Relaxed structures from a DFT study of As on Bi's site in Bi2Te3 (R-3m)

They can include metastable forms and reference structures, such as a clean host or a free molecule. Learned potentials proposed many of the starting structures, and made any amorphous part.

A periodic cell (AsBi19Te30), relaxed in r2SCAN+rVV10:
50
Lattice="-10.9873 3.8061 0 -2.1975 6.3435 -10.4599 -2.1975 -8.8809 -10.4599" pbc="T T T"
Te -4.392 -2.529 -20.902
Bi -8.754 0.003 -18.907
Bi -13.184 -0.007 -18.839
Te -10.981 -1.279 -17.109
Te -6.611 -1.308 -17.125
Te -13.194 2.521 -17.12
Te -13.164 -2.492 -14.258
Te -8.767 -2.489 -14.262
Te -4.371 -2.489 -14.278
Te -10.928 1.322 -14.251
Te -13.197 5.136 -14.278
Te -6.577 1.317 -14.244
Te -8.793 5.109 -14.242
Bi -10.979 -3.785 -12.516
Bi -6.582 -3.795 -12.532
Bi -13.175 0.025 -12.528
Bi -8.754 0.003 -12.479
Bi -4.398 0.019 -12.515
Bi -11.023 3.819 -12.496
Bi -6.591 3.835 -12.508
Bi -13.188 7.641 -12.512
Te -8.789 -5.077 -10.464
Te -10.991 -1.268 -10.461
Te -4.4 2.532 -10.459
Te -4.39 -5.009 -10.442
Te -6.529 -1.325 -10.436
Te -2.26 -1.294 -10.424
Te -8.802 2.547 -10.446
Te -10.987 6.346 -10.438
Te -6.594 6.348 -10.445
Bi -2.228 -6.343 -8.433
Bi -8.77 -2.538 -8.431
Bi -6.615 1.199 -8.437
Bi -2.194 1.22 -8.439
Bi -11.033 1.278 -8.432
Bi -4.397 5.04 -8.389
Bi -8.78 5.07 -8.377
As -4.399 -2.543 -8.347
Te -6.442 -3.748 -6.779
Te -2.404 -3.728 -6.769
Te -4.414 -0.263 -6.779
Te -8.842 -0.042 -6.672
Te -6.598 3.725 -6.655
Te -2.225 3.735 -6.652
Te -11.009 3.765 -6.656
Te -2.181 -1.199 -3.772
Te -4.369 2.547 -3.82
Te -8.769 2.579 -3.8
Bi -6.586 1.288 -2.053
Bi -2.188 1.33 -2.008

A periodic cell (AsBi19Te30, charge +2), relaxed in r2SCAN+rVV10:
50
Lattice="-10.9873 3.8061 0 -2.1975 6.3435 -10.4599 -2.1975 -8.8809 -10.4599" pbc="T T T"
Te -4.387 -2.5 -20.828
Bi -8.795 -0.02 -18.89
Bi -13.156 -0.061 -18.808
Te -6.613 -1.296 -17.11
Te -13.228 2.512 -17.139
Te -10.974 -1.257 -17.042
Te -13.171 -2.491 -14.261
Te -8.782 -2.482 -14.305
Te -4.398 -2.474 -14.309
Te -10.953 1.347 -14.295
Te -13.231 5.161 -14.313
Te -6.605 1.348 -14.241
Te -8.76 5.097 -14.204
Bi -6.609 -3.811 -12.577
Bi -13.197 0.047 -12.559
Bi -8.813 -0.014 -12.554
Bi -11.101 3.857 -12.603
Bi -10.966 -3.754 -12.516
Bi -4.46 0.002 -12.528
Bi -6.557 3.825 -12.457
Bi -13.126 7.569 -12.495
Te -8.798 -5.079 -10.464
Te -6.601 -1.311 -10.489
Te -2.269 -1.276 -10.46
Te -11.045 -1.236 -10.483
Te -4.434 -4.986 -10.45
Te -4.356 2.522 -10.406
Te -10.934 6.315 -10.386
Te -6.557 6.342 -10.418
Te -8.738 2.519 -10.345
As -4.626 -2.677 -8.715
Bi -2.239 -6.543 -8.524
Bi -8.862 -2.529 -8.465
Bi -6.743 1.272 -8.505
Bi -2.102 1.191 -8.401
Bi -11.067 1.353 -8.426
Bi -4.407 4.985 -8.323
Bi -8.72 5.127 -8.318
Te -6.508 -3.728 -6.878
Te -2.673 -3.156 -6.705
Te -4.026 -0.693 -6.664
Te -8.862 -0.025 -6.683
Te -6.599 3.695 -6.622
Te -2.2 3.703 -6.614
Te -10.905 3.788 -6.624
Te -4.349 2.513 -3.836
Te -8.745 2.563 -3.756
Te -2.088 -1.181 -3.647
Bi -6.544 1.286 -2.015
Bi -2.186 1.347 -2.005

A periodic cell (AsBi19Te30, charge -2), relaxed in r2SCAN+rVV10:
50
Lattice="-10.9873 3.8061 0 -2.1975 6.3435 -10.4599 -2.1975 -8.8809 -10.4599" pbc="T T T"
Bi -13.189 0.004 -18.925
Bi -8.758 -0.035 -18.941
Te -11 -1.271 -17.168
Te -6.621 -1.349 -17.152
Te -13.167 2.484 -17.146
Te -13.158 -2.491 -14.267
Te -8.811 5.081 -14.265
Te -4.356 -2.569 -14.239
Te -8.744 -2.535 -14.231
Te -6.552 1.218 -14.231
Te -10.899 1.272 -14.204
Te -13.197 5.057 -14.245
Bi -6.529 -3.948 -12.569
Bi -10.987 -3.812 -12.544
Bi -13.149 0.019 -12.497
Bi -4.393 -0.02 -12.494
Bi -6.564 3.857 -12.542
Bi -13.254 7.637 -12.537
Bi -8.677 -0.065 -12.412
Bi -11.028 3.756 -12.438
Te -8.773 -5.079 -10.481
Te -4.424 2.503 -10.468
Te -11.018 6.336 -10.476
Te -6.605 6.319 -10.516
Te -10.963 -1.311 -10.427
Te -6.513 -1.345 -10.421
Te -2.241 -1.313 -10.404
Te -8.792 2.513 -10.425
Te -4.377 -4.917 -10.343
Bi -2.206 -6.387 -8.425
Bi -8.701 -2.553 -8.441
Bi -11.028 1.259 -8.438
Bi -4.414 5.023 -8.447
Bi -8.829 5.063 -8.433
Bi -6.547 1.153 -8.344
Bi -2.287 1.225 -8.31
As -4.347 -2.737 -8.212
Te -6.38 -3.809 -6.774
Te -2.38 -3.806 -6.733
Te -6.645 3.76 -6.703
Te -2.207 3.806 -6.678
Te -8.837 -0.064 -6.647
Te -11.032 3.759 -6.647
Te -4.42 0.111 -6.455
Te -4.419 2.476 -3.998
Te -2.201 -1.205 -3.771
Te -8.808 2.56 -3.832
Bi -6.621 1.236 -2.112
Bi -2.267 1.539 -1.994
Te -0.05 0.004 -0.04

A periodic cell (AsBi19Te30, charge -1, atomic moments summing to 0.6 μB), relaxed in r2SCAN+rVV10:
50
Lattice="-10.9873 3.8061 0 -2.1975 6.3435 -10.4599 -2.1975 -8.8809 -10.4599" pbc="T T T"
Bi -13.188 -0.008 -18.869
Bi -8.762 -0.041 -18.932
Te -10.993 -1.284 -17.13
Te -6.616 -1.332 -17.14
Te -13.177 2.508 -17.132
Te -13.164 -2.494 -14.261
Te -8.765 -2.508 -14.253
Te -4.361 -2.523 -14.272
Te -13.192 5.091 -14.26
Te -8.795 5.094 -14.254
Te -10.911 1.296 -14.231
Te -6.567 1.262 -14.241
Bi -10.989 -3.808 -12.528
Bi -6.577 -3.84 -12.546
Bi -13.16 0.029 -12.521
Bi -4.391 -0.007 -12.502
Bi -11.018 3.779 -12.451
Bi -6.582 3.826 -12.531
Bi -13.22 7.615 -12.524
Bi -8.715 -0.031 -12.436
Te -8.783 -5.081 -10.474
Te -4.41 2.511 -10.458
Te -10.999 6.338 -10.451
Te -6.601 6.316 -10.472
Te -2.212 6.33 -10.468
Te -4.386 -5.029 -10.434
Te -10.979 -1.294 -10.447
Te -6.52 -1.333 -10.432
Te -2.248 -1.306 -10.417
Te -8.798 2.528 -10.436
Bi -2.218 -6.384 -8.441
Bi -8.733 -2.549 -8.442
Bi -6.556 1.178 -8.353
Bi -2.257 1.207 -8.353
Bi -11.029 1.256 -8.443
Bi -4.404 5.02 -8.408
Bi -8.811 5.052 -8.396
As -4.379 -2.707 -8.275
Te -6.41 -3.796 -6.784
Te -2.395 -3.79 -6.759
Te -8.835 -0.06 -6.662
Te -6.622 3.746 -6.66
Te -2.212 3.776 -6.654
Te -4.411 -0.035 -6.601
Te -11.024 3.742 -6.647
Te -4.387 2.536 -3.858
Te -2.192 -1.239 -3.79
Te -8.786 2.561 -3.807
Bi -6.608 1.25 -2.063
Bi -2.213 1.384 -2.008

A periodic cell (AsBi37Te57), relaxed in r2SCAN+rVV10:
95
Lattice="-4.3949 10.1496 -10.4599 -15.3822 3.8061 0 -4.3949 12.687 10.4599" pbc="T T T"
Bi -17.589 12.676 -8.448
Bi -13.198 12.688 -8.439
Bi -8.803 12.667 -8.447
Te -13.156 15.241 -6.759
Te -8.786 15.213 -6.761
Te -4.392 7.597 -6.75
Te -15.382 11.405 -6.747
Te -10.991 11.407 -6.745
Te -6.593 11.405 -6.749
Te -17.573 15.216 -6.748
Te -4.39 10.156 -3.755
Te -10.988 6.352 -3.741
Te -6.586 6.35 -3.739
Te -17.581 10.152 -3.743
Te -13.181 10.155 -3.748
Te -8.789 10.16 -3.737
Te -15.373 13.967 -3.743
Te -10.958 13.952 -3.715
Te -6.598 13.962 -3.737
Te -17.581 17.772 -3.747
Te -13.188 17.763 -3.741
Te -8.794 17.774 -3.725
Bi -15.367 8.888 -2.051
Bi -17.563 12.691 -2.054
Bi -19.769 16.5 -2.051
Bi -17.577 20.312 -2.053
Bi -13.172 5.086 -2.031
Bi -8.777 5.085 -2.045
Bi -4.382 5.136 -1.995
Bi -10.974 8.887 -2.044
Bi -6.576 8.889 -2.05
Bi -13.166 12.693 -2.049
Bi -8.737 12.667 -1.994
Bi -15.413 16.481 -2.01
Bi -10.983 16.498 -2.045
Bi -6.587 16.499 -2.038
Bi -13.172 20.297 -2.043
Bi -8.777 20.314 -2.027
Te -0.003 0.01 -0.004
Te -10.983 3.808 -0.009
Te -6.593 3.814 -0.009
Te -2.195 3.818 -0.002
Te -13.185 7.614 -0.012
Te -8.784 7.614 -0.022
Te -4.395 7.681 0
Te -15.378 11.407 -0.025
Te -10.982 11.411 -0.005
Te -6.533 11.376 0.007
Te -17.628 15.193 -0.009
Te -13.195 15.216 -0.009
Te -8.792 15.21 0.003
Te -19.78 19.028 -0.022
Te -15.401 19.031 -0.012
Te -10.985 19.023 -0.006
Te -21.978 22.83 -0.011
Te -17.58 22.836 -0.01
Te -13.195 22.829 -0.006
Bi -15.391 6.346 2.023
Bi -10.986 6.34 2.018
Bi -6.56 6.348 1.969
Bi -13.199 10.138 2.025
Bi -17.631 10.161 1.971
Bi -8.773 10.161 1.977
Bi -11.021 13.936 2.026
Bi -6.616 13.895 1.968
Bi -15.432 13.966 1.969
Bi -17.588 17.708 1.966
Bi -8.791 17.738 2.021
Bi -13.194 17.753 2.014
Bi -19.79 21.545 2.018
Bi -15.407 21.553 2.023
Bi -10.997 21.554 2.011
As -4.421 10.137 2.08
Te -6.404 8.98 3.602
Te -17.781 12.799 3.585
Te -19.78 16.241 3.582
Te -15.407 8.9 3.705
Te -10.957 8.878 3.705
Te -13.228 12.677 3.709
Te -8.794 12.674 3.704
Te -6.583 16.44 3.7
Te -15.389 16.475 3.697
Te -10.993 16.48 3.713
Te -17.595 20.252 3.702
Te -13.188 20.286 3.712
Te -15.406 11.441 6.714
Te -10.982 11.429 6.72
Te -6.6 11.437 6.735
Te -17.578 15.236 6.735
Te -13.187 15.231 6.724
Te -8.793 15.263 6.745
Te -19.779 19.016 6.714
Bi -15.37 13.969 8.431
Bi -10.971 13.966 8.419
Bi -6.591 13.974 8.425

A periodic cell (AsBi37Te57), relaxed in r2SCAN+rVV10:
95
Lattice="-4.3949 10.1496 -10.4599 -15.3822 3.8061 0 -4.3949 12.687 10.4599" pbc="T T T"
Bi -17.582 12.686 -8.43
Bi -13.191 12.693 -8.423
Bi -8.794 12.674 -8.428
Te -4.395 7.607 -6.713
Te -15.385 11.412 -6.714
Te -10.994 11.416 -6.71
Te -6.595 11.417 -6.71
Te -17.573 15.231 -6.711
Te -8.792 15.228 -6.729
Te -13.156 15.252 -6.722
Te -10.986 6.339 -3.774
Te -6.585 6.338 -3.774
Te -17.577 10.14 -3.779
Te -13.177 10.142 -3.782
Te -4.388 10.146 -3.79
Te -8.786 10.151 -3.772
Te -10.958 13.943 -3.757
Te -15.371 13.957 -3.781
Te -6.597 13.954 -3.77
Te -17.575 17.766 -3.783
Te -13.176 17.761 -3.771
Te -8.792 17.762 -3.76
Bi -8.785 5.077 -2.059
Bi -15.373 8.875 -2.069
Bi -10.98 8.879 -2.058
Bi -6.585 8.881 -2.067
Bi -17.57 12.683 -2.072
Bi -13.173 12.687 -2.069
Bi -19.774 16.494 -2.071
Bi -10.989 16.491 -2.064
Bi -6.595 16.494 -2.051
Bi -17.586 20.309 -2.07
Bi -13.179 20.294 -2.056
Bi -13.18 5.078 -2.044
Bi -4.389 5.125 -2.011
Bi -8.747 12.661 -2.008
Bi -15.419 16.474 -2.028
Bi -8.783 20.305 -2.039
Te -0.004 0.007 -0.002
Te -10.983 3.808 -0.007
Te -6.593 3.815 -0.005
Te -2.196 3.813 -0.003
Te -13.185 7.613 -0.012
Te -8.784 7.614 -0.023
Te -4.391 7.676 -0.003
Te -15.376 11.404 -0.028
Te -10.982 11.41 -0.004
Te -6.534 11.383 0
Te -17.621 15.196 -0.017
Te -13.197 15.216 -0.011
Te -8.793 15.21 0.004
Te -19.78 19.028 -0.025
Te -15.402 19.028 -0.015
Te -10.987 19.025 -0.003
Te -21.979 22.832 -0.007
Te -17.581 22.837 -0.009
Te -13.196 22.831 -0.002
Bi -15.384 6.354 2.041
Bi -10.976 6.35 2.035
Bi -6.554 6.355 1.98
Bi -13.193 10.146 2.042
Bi -17.623 10.164 1.981
Bi -8.765 10.172 1.984
Bi -11.013 13.944 2.041
Bi -6.608 13.907 1.979
Bi -15.426 13.974 1.977
Bi -17.583 17.714 1.976
Bi -8.783 17.744 2.04
Bi -13.185 17.761 2.03
Bi -19.782 21.549 2.032
Bi -15.402 21.557 2.039
Bi -10.991 21.561 2.03
As -4.411 10.147 2.12
Te -6.406 8.99 3.628
Te -17.776 12.798 3.626
Te -19.782 16.267 3.625
Te -15.41 8.91 3.743
Te -10.957 8.892 3.739
Te -13.232 12.69 3.741
Te -8.793 12.684 3.735
Te -15.395 16.487 3.726
Te -6.584 16.452 3.74
Te -17.6 20.257 3.739
Te -10.996 16.488 3.751
Te -13.192 20.296 3.751
Te -15.41 11.436 6.676
Te -10.983 11.422 6.684
Te -6.595 11.419 6.703
Te -17.578 15.226 6.702
Te -13.187 15.22 6.69
Te -8.788 15.247 6.708
Te -19.779 18.996 6.677
Bi -15.38 13.963 8.418
Bi -10.979 13.959 8.403
Bi -6.601 13.959 8.409

A periodic cell (AsBi19Te30), relaxed in HSE06:
50
Lattice="-10.9873 3.8061 0 -2.1975 6.3435 -10.4599 -2.1975 -8.8809 -10.4599" pbc="T T T"
Te -4.392 -2.528 -20.901
Bi -8.749 0.002 -18.914
Bi -13.182 -0.01 -18.845
Te -6.61 -1.31 -17.158
Te -13.2 2.519 -17.159
Te -10.978 -1.28 -17.142
Te -13.162 -2.485 -14.23
Te -8.764 -2.489 -14.229
Te -4.37 -2.487 -14.247
Te -10.93 1.314 -14.204
Te -6.58 1.316 -14.213
Te -13.188 5.133 -14.232
Te -8.801 5.105 -14.203
Bi -10.981 -3.782 -12.512
Bi -6.58 -3.783 -12.521
Bi -13.182 0.025 -12.522
Bi -8.75 0.001 -12.469
Bi -4.402 0.02 -12.507
Bi -11.025 3.812 -12.483
Bi -6.591 3.837 -12.508
Bi -13.188 7.643 -12.506
Te -8.789 -5.078 -10.463
Te -10.989 -1.269 -10.46
Te -4.401 2.531 -10.459
Te -4.391 -5.017 -10.445
Te -6.534 -1.317 -10.438
Te -2.256 -1.292 -10.428
Te -8.801 2.545 -10.443
Te -10.989 6.342 -10.438
Te -6.593 6.351 -10.446
Bi -2.19 1.216 -8.451
Bi -2.233 -6.349 -8.445
Bi -8.769 -2.536 -8.438
Bi -6.62 1.196 -8.449
Bi -11.033 1.28 -8.442
Bi -4.394 5.036 -8.391
Bi -8.782 5.069 -8.382
As -4.395 -2.541 -8.345
Te -6.425 -3.734 -6.821
Te -2.415 -3.729 -6.812
Te -4.421 -0.271 -6.819
Te -8.841 -0.042 -6.707
Te -6.603 3.722 -6.693
Te -2.221 3.732 -6.685
Te -11.011 3.763 -6.691
Te -8.772 2.582 -3.77
Te -4.368 2.562 -3.773
Te -2.174 -1.197 -3.73
Bi -6.588 1.289 -2.05
Bi -2.186 1.339 -1.997

A periodic cell (AsBi19Te30, charge -1, net moment 1 μB), relaxed in HSE06:
50
Lattice="-10.9873 3.8061 0 -2.1975 6.3435 -10.4599 -2.1975 -8.8809 -10.4599" pbc="T T T"
Bi -8.764 -0.054 -18.941
Bi -13.186 -0.016 -18.873
Te -10.992 -1.298 -17.161
Te -6.618 -1.339 -17.173
Te -13.182 2.5 -17.168
Te -13.157 -2.486 -14.234
Te -8.762 -2.503 -14.223
Te -4.36 -2.513 -14.235
Te -10.919 1.298 -14.18
Te -6.575 1.258 -14.21
Te -13.182 5.088 -14.216
Te -8.791 5.104 -14.224
Bi -10.986 -3.807 -12.525
Bi -6.581 -3.83 -12.531
Bi -13.157 0.033 -12.521
Bi -4.392 -0.003 -12.495
Bi -6.577 3.831 -12.539
Bi -13.227 7.616 -12.531
Bi -8.713 -0.034 -12.425
Bi -11.015 3.779 -12.432
Te -8.78 -5.078 -10.471
Te -4.389 -5.067 -10.459
Te -4.408 2.512 -10.462
Te -10.995 6.344 -10.459
Te -6.6 6.311 -10.479
Te -2.208 6.325 -10.47
Te -10.979 -1.298 -10.443
Te -6.537 -1.314 -10.436
Te -2.236 -1.3 -10.424
Te -8.809 2.527 -10.436
Bi -8.73 -2.54 -8.451
Bi -11.026 1.261 -8.456
Bi -2.211 -6.401 -8.45
Bi -2.27 1.205 -8.352
Bi -8.819 5.047 -8.407
Bi -4.4 5.017 -8.407
As -4.379 -2.742 -8.275
Bi -6.544 1.181 -8.346
Te -6.395 -3.814 -6.83
Te -2.41 -3.816 -6.805
Te -8.827 -0.063 -6.688
Te -11.034 3.735 -6.679
Te -6.628 3.753 -6.691
Te -2.208 3.777 -6.681
Te -4.412 0.024 -6.591
Te -2.194 -1.247 -3.772
Te -8.788 2.567 -3.785
Te -4.384 2.565 -3.81
Bi -6.616 1.25 -2.058
Bi -2.212 1.406 -1.995

A periodic cell (AsBi19Te30, charge +2), relaxed in HSE06:
50
Lattice="-10.9873 3.8061 0 -2.1975 6.3435 -10.4599 -2.1975 -8.8809 -10.4599" pbc="T T T"
Te -4.389 -2.498 -20.828
Bi -8.789 -0.029 -18.893
Bi -13.154 -0.072 -18.813
Te -13.225 2.496 -17.166
Te -10.966 -1.264 -17.072
Te -6.61 -1.316 -17.138
Te -8.791 -2.478 -14.286
Te -4.396 -2.465 -14.282
Te -10.964 1.343 -14.258
Te -13.168 -2.485 -14.241
Te -6.604 1.352 -14.194
Te -8.765 5.088 -14.156
Te -13.211 5.158 -14.247
Bi -6.613 -3.794 -12.574
Bi -13.202 0.047 -12.552
Bi -8.816 -0.019 -12.554
Bi -11.098 3.846 -12.592
Bi -10.967 -3.747 -12.511
Bi -4.463 0 -12.516
Bi -6.552 3.831 -12.454
Bi -13.137 7.577 -12.498
Te -8.795 -5.081 -10.462
Te -6.597 -1.309 -10.484
Te -2.257 -1.271 -10.463
Te -11.039 -1.234 -10.481
Te -4.436 -4.98 -10.446
Te -4.362 2.521 -10.405
Te -10.935 6.311 -10.389
Te -6.56 6.341 -10.419
Te -8.741 2.516 -10.35
As -4.615 -2.677 -8.724
Bi -2.236 -6.576 -8.538
Bi -8.865 -2.534 -8.467
Bi -6.779 1.289 -8.532
Bi -2.092 1.191 -8.416
Bi -11.065 1.368 -8.439
Bi -4.405 4.971 -8.328
Bi -8.727 5.119 -8.322
Te -6.482 -3.72 -6.928
Te -2.669 -3.115 -6.716
Te -3.988 -0.699 -6.673
Te -8.874 -0.025 -6.726
Te -6.604 3.696 -6.651
Te -10.919 3.784 -6.651
Te -2.196 3.698 -6.639
Te -4.355 2.537 -3.791
Te -8.751 2.571 -3.724
Te -2.101 -1.186 -3.647
Bi -6.55 1.288 -2.014
Bi -2.187 1.341 -2.016

A periodic cell (AsBi19Te30, charge -2), relaxed in HSE06:
50
Lattice="-10.9873 3.8061 0 -2.1975 6.3435 -10.4599 -2.1975 -8.8809 -10.4599" pbc="T T T"
Bi -8.773 -0.069 -18.96
Bi -13.185 -0.001 -18.915
Te -6.625 -1.362 -17.188
Te -11.002 -1.284 -17.19
Te -13.165 2.49 -17.178
Te -4.35 -2.56 -14.229
Te -13.155 -2.492 -14.232
Te -8.764 -2.517 -14.208
Te -6.562 1.191 -14.228
Te -10.914 1.287 -14.174
Te -13.187 5.05 -14.221
Te -8.794 5.109 -14.241
Bi -6.555 3.862 -12.559
Bi -6.56 -3.873 -12.529
Bi -10.993 -3.821 -12.544
Bi -13.142 0.042 -12.513
Bi -4.39 -0.007 -12.515
Bi -13.27 7.637 -12.548
Bi -8.672 -0.054 -12.407
Bi -11.031 3.761 -12.417
Te -8.776 -5.076 -10.473
Te -4.418 2.494 -10.485
Te -11.006 6.35 -10.482
Te -6.606 6.276 -10.531
Te -2.226 6.303 -10.508
Te -4.387 -4.973 -10.379
Te -10.965 -1.323 -10.426
Te -6.539 -1.303 -10.434
Te -2.217 -1.304 -10.432
Te -8.818 2.516 -10.424
Bi -8.688 -2.541 -8.464
Bi -11.03 1.258 -8.471
Bi -2.184 -6.416 -8.428
Bi -4.409 5.022 -8.445
Bi -8.84 5.055 -8.444
Bi -6.526 1.186 -8.305
Bi -2.304 1.232 -8.294
As -4.349 -2.821 -8.2
Te -6.361 -3.863 -6.827
Te -2.398 -3.867 -6.778
Te -8.822 -0.069 -6.682
Te -11.044 3.74 -6.681
Te -6.652 3.782 -6.717
Te -2.199 3.818 -6.699
Te -4.421 0.221 -6.452
Te -2.211 -1.236 -3.772
Te -8.805 2.554 -3.811
Te -4.397 2.576 -3.844
Bi -6.643 1.227 -2.084
Bi -2.234 1.547 -1.938

A periodic cell (AsBi19Te30), relaxed in DD-RSH-CAM:
50
Lattice="-10.9873 3.8061 0 -2.1975 6.3435 -10.4599 -2.1975 -8.8809 -10.4599" pbc="T T T"
Te -4.392 -2.529 -20.902
Bi -8.753 0 -18.903
Bi -13.183 -0.011 -18.834
Te -10.982 -1.285 -17.111
Te -6.612 -1.314 -17.13
Te -13.201 2.515 -17.129
Te -13.159 -2.482 -14.26
Te -8.761 -2.484 -14.257
Te -4.368 -2.483 -14.276
Te -13.188 5.137 -14.262
Te -10.926 1.319 -14.234
Te -6.578 1.319 -14.242
Te -8.799 5.109 -14.232
Bi -10.979 -3.782 -12.523
Bi -6.58 -3.785 -12.533
Bi -13.179 0.024 -12.533
Bi -8.748 0.002 -12.479
Bi -4.401 0.02 -12.519
Bi -11.024 3.813 -12.495
Bi -6.591 3.836 -12.518
Bi -13.185 7.643 -12.516
Te -8.789 -5.077 -10.463
Te -10.989 -1.269 -10.461
Te -4.401 2.532 -10.46
Te -4.392 -5.012 -10.442
Te -6.529 -1.321 -10.435
Te -2.26 -1.293 -10.425
Te -8.801 2.546 -10.444
Te -10.988 6.343 -10.439
Te -6.593 6.349 -10.446
Bi -2.232 -6.348 -8.433
Bi -8.771 -2.537 -8.427
Bi -6.62 1.197 -8.437
Bi -2.192 1.218 -8.439
Bi -11.032 1.278 -8.43
Bi -4.397 5.036 -8.381
Bi -8.783 5.069 -8.371
As -4.398 -2.541 -8.335
Te -6.435 -3.743 -6.794
Te -2.412 -3.733 -6.786
Te -4.422 -0.271 -6.795
Te -8.843 -0.046 -6.678
Te -6.606 3.718 -6.663
Te -2.224 3.73 -6.656
Te -11.013 3.759 -6.662
Te -2.172 -1.192 -3.757
Te -8.768 2.586 -3.799
Te -4.364 2.563 -3.804
Bi -6.586 1.29 -2.06
Bi -2.184 1.34 -2.008

A periodic cell (AsBi19Te30, charge -1, net moment 1 μB), relaxed in DD-RSH-CAM:
50
Lattice="-10.9873 3.8061 0 -2.1975 6.3435 -10.4599 -2.1975 -8.8809 -10.4599" pbc="T T T"
Bi -13.188 -0.018 -18.864
Bi -8.763 -0.049 -18.929
Te -10.992 -1.298 -17.139
Te -6.619 -1.334 -17.144
Te -13.182 2.494 -17.145
Te -13.157 -2.489 -14.261
Te -4.36 -2.515 -14.266
Te -8.756 -2.501 -14.243
Te -10.912 1.3 -14.201
Te -6.569 1.262 -14.237
Te -13.183 5.093 -14.241
Te -8.793 5.107 -14.244
Bi -6.572 -3.844 -12.55
Bi -10.986 -3.807 -12.536
Bi -13.164 0.025 -12.528
Bi -4.393 -0.005 -12.507
Bi -11.014 3.782 -12.451
Bi -6.58 3.827 -12.542
Bi -13.22 7.619 -12.534
Bi -8.711 -0.03 -12.438
Te -8.781 -5.078 -10.471
Te -4.409 2.513 -10.46
Te -10.999 6.337 -10.456
Te -6.599 6.315 -10.476
Te -2.211 6.33 -10.469
Te -4.388 -5.035 -10.433
Te -10.978 -1.295 -10.447
Te -6.527 -1.329 -10.437
Te -2.244 -1.306 -10.422
Te -8.803 2.527 -10.437
Bi -2.217 -6.392 -8.437
Bi -8.732 -2.546 -8.436
Bi -11.03 1.256 -8.438
Bi -8.816 5.047 -8.394
Bi -4.403 5.019 -8.399
As -4.381 -2.708 -8.277
Bi -6.554 1.176 -8.347
Bi -2.261 1.205 -8.346
Te -6.399 -3.809 -6.806
Te -2.411 -3.805 -6.781
Te -8.833 -0.064 -6.661
Te -6.626 3.743 -6.665
Te -2.214 3.772 -6.652
Te -4.414 -0.02 -6.587
Te -11.032 3.736 -6.649
Te -4.387 2.541 -3.858
Te -2.189 -1.225 -3.781
Te -8.786 2.567 -3.809
Bi -6.611 1.256 -2.068
Bi -2.212 1.405 -2.008

A periodic cell (AsBi19Te30, charge +2), relaxed in DD-RSH-CAM:
50
Lattice="-10.9873 3.8061 0 -2.1975 6.3435 -10.4599 -2.1975 -8.8809 -10.4599" pbc="T T T"
Te -4.389 -2.499 -20.826
Bi -8.792 -0.028 -18.881
Bi -13.157 -0.07 -18.802
Te -6.609 -1.314 -17.109
Te -13.23 2.497 -17.14
Te -10.971 -1.267 -17.043
Te -13.165 -2.483 -14.271
Te -8.787 -2.473 -14.312
Te -4.394 -2.464 -14.313
Te -10.959 1.346 -14.287
Te -13.217 5.16 -14.28
Te -6.605 1.358 -14.226
Te -8.763 5.094 -14.184
Bi -6.612 -3.796 -12.585
Bi -13.2 0.047 -12.563
Bi -8.811 -0.016 -12.562
Bi -11.099 3.849 -12.606
Bi -10.966 -3.748 -12.52
Bi -4.463 0.001 -12.532
Bi -6.554 3.828 -12.462
Bi -13.131 7.575 -12.505
Te -8.795 -5.08 -10.462
Te -6.597 -1.312 -10.484
Te -2.263 -1.27 -10.462
Te -11.038 -1.235 -10.483
Te -4.438 -4.978 -10.447
Te -4.359 2.522 -10.408
Te -10.934 6.31 -10.388
Te -6.56 6.34 -10.42
Te -8.741 2.516 -10.346
As -4.618 -2.676 -8.718
Bi -2.238 -6.557 -8.523
Bi -8.865 -2.534 -8.457
Bi -6.759 1.278 -8.513
Bi -2.101 1.191 -8.399
Bi -11.067 1.358 -8.426
Bi -4.407 4.975 -8.317
Bi -8.727 5.117 -8.312
Te -6.488 -3.724 -6.9
Te -2.674 -3.134 -6.7
Te -4.007 -0.699 -6.656
Te -8.87 -0.028 -6.694
Te -6.606 3.688 -6.624
Te -2.2 3.697 -6.61
Te -10.918 3.779 -6.624
Te -4.35 2.536 -3.824
Te -8.747 2.575 -3.753
Te -2.092 -1.181 -3.662
Bi -6.547 1.289 -2.023
Bi -2.184 1.344 -2.02

A periodic cell (AsBi19Te30, charge -2), relaxed in DD-RSH-CAM:
50
Lattice="-10.9873 3.8061 0 -2.1975 6.3435 -10.4599 -2.1975 -8.8809 -10.4599" pbc="T T T"
Bi -8.762 -0.05 -18.938
Bi -13.191 -0.003 -18.915
Te -11.003 -1.283 -17.18
Te -6.624 -1.344 -17.152
Te -13.17 2.475 -17.16
Te -13.152 -2.489 -14.269
Te -8.806 5.099 -14.257
Te -4.356 -2.566 -14.24
Te -8.736 -2.525 -14.217
Te -6.552 1.216 -14.241
Te -10.903 1.276 -14.177
Te -13.19 5.063 -14.228
Bi -6.525 -3.948 -12.572
Bi -10.986 -3.811 -12.552
Bi -13.157 0.015 -12.505
Bi -4.396 -0.018 -12.505
Bi -6.566 3.853 -12.55
Bi -13.256 7.643 -12.546
Bi -8.673 -0.057 -12.416
Bi -11.023 3.761 -12.439
Te -8.772 -5.076 -10.476
Te -4.422 2.504 -10.47
Te -11.014 6.338 -10.477
Te -6.601 6.315 -10.521
Te -10.963 -1.313 -10.428
Te -6.523 -1.346 -10.433
Te -2.236 -1.315 -10.414
Te -8.801 2.514 -10.425
Te -4.382 -4.922 -10.335
Bi -2.203 -6.396 -8.419
Bi -8.698 -2.552 -8.435
Bi -11.031 1.253 -8.434
Bi -4.416 5.026 -8.436
Bi -8.825 5.054 -8.427
Bi -6.547 1.151 -8.338
Bi -2.289 1.223 -8.299
As -4.346 -2.737 -8.219
Te -6.362 -3.831 -6.805
Te -2.4 -3.827 -6.755
Te -6.642 3.747 -6.698
Te -2.214 3.805 -6.673
Te -8.832 -0.069 -6.647
Te -11.033 3.748 -6.648
Te -4.428 0.131 -6.448
Te -4.416 2.489 -3.987
Te -2.209 -1.186 -3.761
Te -8.807 2.566 -3.833
Bi -6.623 1.243 -2.115
Bi -2.26 1.562 -1.99
Te -0.045 -0.001 -0.04
